Monoclinic Ni2Cu2Al3 from first principles

The starting structure is that of Cu (Fm-3m), with 3/7 of the Cu replaced by Al and 2/7 of the Cu replaced by Ni in one ordered arrangement.

Structure relaxed by PBE in the program Quantum ESPRESSO. Relaxed separately: the machine-learned potential MACE-MPA-0.

Computing times, on virtual CPUs of a shared server
Method | k-points | One run
PBE (Quantum ESPRESSO) | 11×11×6 | 5.6 min on 8 CPUs
MACE-MPA-0 | n/a | under 1 s on 1 CPU
One run is the wall time to compute the 7-atom cell from scratch, at fixed geometry with those k-points, plus any analysis of its bands, orbitals and charges, which differs between methods.

The density of states is a broadened average over interpolated bands, and can be 20% or more from the value at the Fermi level itself. The properties listed below are for a state with no moment on Ni.

The crystal is monoclinic (C2/m). Its primitive cell in extended XYZ format, in Å:
7
Lattice="4.1045 -1.8252 0.5193 4.1045 1.8252 0.5193 0.1958 0 5.9134" pbc="T T T"
Al 7.605 0 5.053
Al 4.105 0 0.519
Al 0.8 0 1.899
Ni 3.107 0 2.829
Ni 5.298 0 4.123
Cu 1.885 0 5.288
Cu 6.52 0 1.664

Property | Method and value
Formation energy (eV/atom) | PBE gives −0.336, MACE-MPA-0 gives −0.353
Volume per atom (Å³) | PBE gives 12.60, MACE-MPA-0 gives 12.49
Bulk modulus (GPa) | MACE-MPA-0 gives 134
Density of states at E_F (states/eV per atom) | PBE gives 0.39

It has no band gap in PBE. The force field EAM disagrees on the volume per atom, giving 13.97 Å³.

At 0 K, MACE-MPA-0 finds no imaginary vibration in a supercell of 56 atoms.